Relaxed structures: Hg4SeTe3

In Hg4SeTe3, one Se atom in 4 was replaced by P or Cl. All runs used one cell of 32 atoms, in which the atoms and the lattice relaxed.

Hg4SeTe3 (Pmn21), relaxed in r2SCAN (our DFT code):
{"group": "Pmn2_1", "cell": {"a": 9.127, "b": 7.927, "c": 7.519}, "sites": [["Hg", "2a", 0, 0.1502, 0.9988], ["Hg", "2a", 0, 0.8268, 0.4801], ["Hg", "4b", 0.2421, 0.6698, 0.004], ["Se", "2a", 0, 0.8309, 0.1222], ["Te", "2a", 0, 0.1603, 0.6215], ["Te", "4b", 0.2484, 0.331, 0.1246]]}

Hg4SeTe3 (Pmn21), relaxed in r2SCAN+SOC (our DFT code):
{"group": "Pmn2_1", "cell": {"a": 9.102, "b": 7.888, "c": 7.496}, "sites": [["Hg", "2a", 0, 0.1503, 0.999], ["Hg", "2a", 0, 0.8269, 0.4802], ["Hg", "4b", 0.2421, 0.6702, 0.0035], ["Se", "2a", 0, 0.8306, 0.1225], ["Te", "2a", 0, 0.1606, 0.6218], ["Te", "4b", 0.2484, 0.3309, 0.1246]]}

Hg4SeTe3 (Pmn21), relaxed in HSE06 (our DFT code):
{"group": "Pmn2_1", "cell": {"a": 9.127, "b": 7.918, "c": 7.494}, "sites": [["Hg", "2a", 0, 0.1504, 0.0004], ["Hg", "2a", 0, 0.8281, 0.4819], ["Hg", "4b", 0.242, 0.6705, 0.0033], ["Se", "2a", 0, 0.8307, 0.1222], ["Te", "2a", 0, 0.1613, 0.6216], ["Te", "4b", 0.2485, 0.3313, 0.1235]]}

Hg4SeTe3 (Pmn21), relaxed in LDA (CP2K):
{"group": "Pmn2_1", "cell": {"a": 8.984, "b": 7.804, "c": 7.4}, "sites": [["Hg", "2a", 0, 0.1488, 0], ["Hg", "2a", 0, 0.8277, 0.4804], ["Hg", "4b", 0.2412, 0.6709, 0.0032], ["Se", "2a", 0, 0.8306, 0.1228], ["Te", "2a", 0, 0.1608, 0.6218], ["Te", "4b", 0.2482, 0.3313, 0.1241]]}

P substituting for Se in Hg4SeTe3 (Pmn21), 1 in 4, relaxed in r2SCAN (our DFT code):
32
Lattice="0 7.8677 7.5076 0 -7.868 7.5079 9.0924 -0.0001 7.5078" pbc="T T T"
Te 0 -1.196 2.781
Hg 0 1.357 4.137
Se 0 -6.555 6.547
Te 2.217 -2.603 6.588
P 0 1.328 6.602
Te 4.521 1.306 6.605
Hg 2.012 2.504 7.445
Hg 0 6.635 7.419
Hg 2.182 -5.292 7.486
Hg 0 -0.986 7.482
Hg 4.502 -1.324 7.65
Te 2.243 -5.292 10.324
Te 0 -1.296 10.331
Se 4.556 -1.34 10.346
Te 2.309 2.62 10.308
Te 6.849 2.576 10.324
Se 4.537 6.528 10.346
Hg 6.81 -2.572 11.248
Hg 2.282 5.296 11.248
Hg 4.533 -6.685 11.28
Hg 2.359 -2.614 11.251
Hg 4.559 1.183 11.28
Hg 0 1.359 11.349
Hg 6.733 5.254 11.251
Te 2.305 -2.637 14.097
Te 6.876 -2.603 14.096
Te 4.572 1.306 14.113
Te 6.788 5.231 14.097
Hg 6.91 -5.292 14.993
Hg 7.08 2.504 14.952
Hg 4.59 -1.324 15.158
Te 6.783 2.62 17.816

P substituting for Se in Hg4SeTe3 (Pmn21), 1 in 4, relaxed in PBEsol (our DFT code):
32
Lattice="0 7.795 7.4301 0 -7.7974 7.4327 9.0082 -0.0012 7.4314" pbc="T T T"
Te 0 -1.189 2.76
Hg 0 1.34 4.083
Se 0 -6.496 6.485
Te 2.195 -2.581 6.522
P 0 1.316 6.534
Te 4.478 1.292 6.537
Hg 2.166 -5.245 7.412
Hg 0 -0.989 7.402
Hg 2.008 2.478 7.371
Hg 0 6.578 7.355
Hg 4.466 -1.318 7.567
Te 2.221 -5.242 10.222
Te 0 -1.287 10.223
Se 4.512 -1.326 10.239
Te 2.284 2.596 10.203
Te 6.787 2.554 10.221
Se 4.496 6.47 10.238
Hg 2.336 -2.587 11.14
Hg 6.737 -2.549 11.134
Hg 2.271 5.247 11.132
Hg 6.672 5.21 11.138
Hg 4.492 -6.619 11.16
Hg 4.516 1.177 11.159
Hg 0 1.34 11.238
Te 2.279 -2.619 13.957
Te 6.813 -2.582 13.953
Te 4.53 1.291 13.968
Te 6.729 5.178 13.955
Hg 6.842 -5.246 14.843
Hg 7 2.477 14.802
Hg 4.542 -1.319 14.998
Te 6.724 2.594 17.634

P substituting for Se in Hg4SeTe3 (Pmn21), 1 in 4, relaxed in r2SCAN+SOC (our DFT code):
32
Lattice="0 7.8586 7.4873 0 -7.8454 7.4736 9.0524 0.0066 7.4805" pbc="T T T"
Te 0 -1.191 2.778
Hg 0 1.362 4.121
Se 0 -6.545 6.517
Te 2.206 -2.6 6.565
P 0 1.327 6.578
Te 4.502 1.311 6.583
Hg 0 -0.982 7.438
Hg 1.996 2.501 7.42
Hg 0 6.619 7.414
Hg 2.169 -5.285 7.458
Hg 4.484 -1.314 7.619
Te 2.234 -5.265 10.285
Te 0 -1.273 10.288
Se 4.535 -1.325 10.307
Te 2.3 2.629 10.273
Te 6.818 2.587 10.292
Se 4.517 6.527 10.314
Hg 4.513 -6.664 11.231
Hg 2.343 -2.591 11.203
Hg 6.775 -2.555 11.205
Hg 4.539 1.188 11.238
Hg 2.277 5.297 11.212
Hg 6.71 5.261 11.21
Hg 0 1.375 11.305
Te 2.294 -2.62 14.044
Te 6.846 -2.593 14.045
Te 4.55 1.318 14.063
Te 6.758 5.232 14.05
Hg 6.884 -5.278 14.939
Hg 7.056 2.508 14.901
Hg 4.569 -1.308 15.1
Te 6.753 2.636 17.753

P substituting for Se in Hg4SeTe3 (Pmn21), 1 in 4, relaxed in HSE06 (our DFT code):
32
Lattice="0 7.8787 7.4527 0 -7.8745 7.4484 9.0903 0.0021 7.4505" pbc="T T T"
Te 0 -1.223 2.787
Hg 0 1.351 4.079
Se 0 -6.552 6.514
Te 2.222 -2.607 6.549
P 0 1.332 6.551
Te 4.521 1.311 6.561
Hg 2.195 -5.293 7.423
Hg 0 -0.991 7.391
Hg 2.012 2.508 7.377
Hg 0 6.657 7.394
Hg 4.52 -1.328 7.566
Te 2.299 2.62 10.238
Te 2.25 -5.285 10.254
Te 0 -1.293 10.251
Se 4.554 -1.332 10.268
Te 6.84 2.591 10.256
Se 4.536 6.544 10.27
Hg 4.535 -6.679 11.183
Hg 2.353 -2.606 11.16
Hg 6.786 -2.585 11.163
Hg 4.555 1.197 11.185
Hg 2.304 5.291 11.166
Hg 6.738 5.271 11.162
Hg 0 1.35 11.267
Te 2.288 -2.629 13.997
Te 6.869 -2.605 13.999
Te 4.569 1.313 14.012
Te 6.802 5.247 13.999
Hg 7.078 2.51 14.827
Hg 6.895 -5.291 14.873
Hg 4.57 -1.326 15.016
Te 6.791 2.622 17.689

P substituting for Se in Hg4SeTe3 (Pmn21), 1 in 4, relaxed in LDA (CP2K):
32
Lattice="0 7.7455 7.3882 0 -7.7481 7.391 8.9518 -0.0013 7.3896" pbc="T T T"
Te 0 -1.185 2.747
Hg 0 1.331 4.05
Se 0 -6.453 6.446
Te 2.18 -2.563 6.485
P 0 1.307 6.491
Te 4.449 1.284 6.5
Hg 1.995 2.46 7.332
Hg 0 6.549 7.319
Hg 2.146 -5.215 7.369
Hg 0 -0.981 7.364
Hg 4.442 -1.313 7.528
Te 2.271 2.58 10.144
Te 2.208 -5.209 10.165
Te 0 -1.277 10.166
Se 4.483 -1.318 10.179
Te 6.743 2.538 10.163
Se 4.469 6.428 10.177
Hg 4.466 -6.585 11.096
Hg 2.327 -2.566 11.077
Hg 6.681 -2.528 11.072
Hg 4.486 1.162 11.094
Hg 2.271 5.219 11.071
Hg 6.624 5.18 11.076
Hg 0 1.333 11.182
Te 2.26 -2.604 13.878
Te 6.772 -2.564 13.875
Te 4.503 1.283 13.889
Te 6.691 5.143 13.877
Hg 6.957 2.459 14.722
Hg 6.806 -5.216 14.759
Hg 4.51 -1.314 14.917
Te 6.681 2.579 17.533

Cl substituting for Se in Hg4SeTe3 (Pmn21), 1 in 4, relaxed in r2SCAN (our DFT code):
32
Lattice="0 7.9976 7.4502 0 -8.0063 7.4597 9.2493 -0.0044 7.4549" pbc="T T T"
Te 0 -1.338 2.936
Hg 0 1.422 3.355
Te 2.33 -2.629 6.535
Se 0 -6.639 6.645
Te 4.637 1.23 6.576
Cl 0 1.343 6.632
Hg 2.271 -5.338 7.376
Hg 2.408 2.706 7.443
Hg 0 -1.418 7.526
Hg 0 6.815 7.548
Hg 4.676 -1.447 7.586
Te 2.402 -5.321 10.286
Se 4.611 -1.36 10.294
Te 0 -1.233 10.336
Te 2.308 2.626 10.298
Te 6.847 2.681 10.281
Se 4.638 6.642 10.289
Hg 6.806 -2.661 11.095
Hg 2.361 -2.609 11.105
Hg 2.444 5.341 11.09
Hg 6.888 5.393 11.101
Hg 4.653 -6.822 11.176
Hg 4.596 1.18 11.171
Hg 0 1.423 11.409
Te 2.242 -2.651 13.999
Te 6.919 -2.633 13.99
Te 4.612 1.225 14.031
Te 7.007 5.351 13.994
Hg 6.979 -5.343 14.831
Hg 6.841 2.702 14.898
Hg 4.573 -1.452 15.041
Te 6.942 2.621 17.753

Cl substituting for Se in Hg4SeTe3 (Pmn21), 1 in 4, relaxed in PBEsol (our DFT code):
32
Lattice="0 7.9188 7.3753 0 -7.9258 7.3828 9.1602 -0.0035 7.379" pbc="T T T"
Te 0 -1.335 2.896
Hg 0 1.395 3.34
Te 2.307 -2.605 6.473
Te 4.595 1.228 6.503
Se 0 -6.571 6.567
Cl 0 1.329 6.559
Hg 2.242 -5.29 7.318
Hg 0 -1.367 7.427
Hg 2.366 2.667 7.375
Hg 4.63 -1.417 7.498
Hg 0 6.751 7.454
Te 2.378 -5.265 10.184
Se 4.568 -1.348 10.182
Te 0 -1.23 10.222
Te 2.287 2.604 10.197
Te 6.782 2.657 10.181
Se 4.592 6.575 10.179
Hg 2.344 -2.577 11.004
Hg 6.743 -2.629 11
Hg 4.553 1.166 11.05
Hg 2.417 5.294 10.996
Hg 6.817 5.345 11
Hg 4.607 -6.756 11.053
Hg 0 1.392 11.274
Te 2.221 -2.626 13.856
Te 6.853 -2.609 13.852
Te 4.566 1.225 13.882
Te 6.939 5.296 13.853
Hg 6.918 -5.294 14.697
Hg 6.795 2.663 14.754
Hg 4.531 -1.42 14.877
Te 6.874 2.6 17.576

Cl substituting for Se in Hg4SeTe3 (Pmn21), 1 in 4, relaxed in r2SCAN+SOC (our DFT code):
32
Lattice="0 7.9668 7.4332 0 -7.9757 7.4428 9.2131 -0.0045 7.438" pbc="T T T"
Te 0 -1.33 2.908
Hg 0 1.419 3.3
Te 2.319 -2.617 6.521
Se 0 -6.614 6.616
Te 4.614 1.228 6.557
Cl 0 1.331 6.65
Hg 2.262 -5.321 7.348
Hg 0 -1.412 7.521
Hg 2.396 2.69 7.453
Hg 0 6.786 7.507
Hg 4.656 -1.435 7.567
Te 2.396 -5.297 10.248
Te 6.817 2.674 10.244
Se 4.592 -1.356 10.268
Te 0 -1.238 10.319
Te 2.305 2.622 10.288
Se 4.621 6.615 10.263
Hg 2.356 -2.602 11.095
Hg 6.783 -2.638 11.079
Hg 4.587 1.17 11.147
Hg 2.43 5.333 11.074
Hg 6.857 5.369 11.09
Hg 4.626 -6.801 11.151
Hg 0 1.412 11.366
Te 2.24 -2.65 13.971
Te 6.894 -2.621 13.959
Te 4.599 1.224 13.995
Te 6.973 5.321 13.966
Hg 6.951 -5.325 14.786
Hg 6.817 2.686 14.891
Hg 4.557 -1.439 15.005
Te 6.908 2.617 17.726

Cl substituting for Se in Hg4SeTe3 (Pmn21), 1 in 4, relaxed in HSE06 (our DFT code):
32
Lattice="0 7.9758 7.5144 0 -7.9807 7.5199 9.2299 -0.0025 7.5171" pbc="T T T"
Te 0 -1.355 2.853
Hg 0 1.393 3.235
Se 0 -6.619 6.633
Te 2.319 -2.612 6.596
Te 4.608 1.255 6.601
Cl 0 1.343 6.842
Hg 2.262 -5.334 7.415
Hg 0 6.782 7.507
Hg 0 -1.406 7.621
Hg 2.412 2.705 7.613
Hg 4.654 -1.39 7.651
Te 2.398 -5.303 10.315
Te 6.832 2.675 10.312
Se 4.602 -1.367 10.36
Te 0 -1.274 10.427
Te 2.326 2.64 10.43
Se 4.628 6.611 10.357
Hg 6.807 -2.607 11.25
Hg 2.423 5.371 11.247
Hg 6.859 5.362 11.249
Hg 4.613 -6.824 11.264
Hg 2.371 -2.616 11.252
Hg 4.617 1.155 11.262
Hg 0 1.387 11.436
Te 2.272 -2.656 14.115
Te 6.911 -2.614 14.113
Te 4.622 1.253 14.118
Te 6.958 5.322 14.112
Hg 6.968 -5.337 14.932
Hg 6.818 2.702 15.13
Hg 4.576 -1.392 15.169
Te 6.904 2.637 17.947

Cl substituting for Se in Hg4SeTe3 (Pmn21), 1 in 4, relaxed in LDA (CP2K):
32
Lattice="0 7.8668 7.3117 0 -7.8731 7.3184 9.1029 -0.0031 7.3151" pbc="T T T"
Te 0 -1.319 2.895
Hg 0 1.382 3.473
Te 2.298 -2.601 6.412
Te 4.58 1.221 6.444
Cl 0 1.315 6.433
Se 0 -6.521 6.51
Hg 2.212 -5.264 7.291
Hg 0 -1.338 7.324
Hg 2.334 2.637 7.272
Hg 4.603 -1.41 7.433
Hg 0 6.73 7.413
Te 2.349 -5.232 10.127
Se 4.545 -1.335 10.089
Te 0 -1.216 10.109
Te 2.265 2.581 10.083
Te 6.754 2.638 10.123
Se 4.558 6.535 10.085
Hg 4.586 -6.71 10.946
Hg 6.695 -2.62 10.896
Hg 2.338 -2.542 10.9
Hg 4.517 1.16 10.943
Hg 2.408 5.25 10.893
Hg 6.765 5.328 10.897
Hg 0 1.378 11.182
Te 2.193 -2.6 13.731
Te 6.805 -2.604 13.727
Te 6.91 5.27 13.728
Te 4.523 1.218 13.759
Hg 6.891 -5.267 14.606
Hg 6.769 2.634 14.587
Hg 4.5 -1.413 14.748
Te 6.838 2.578 17.398
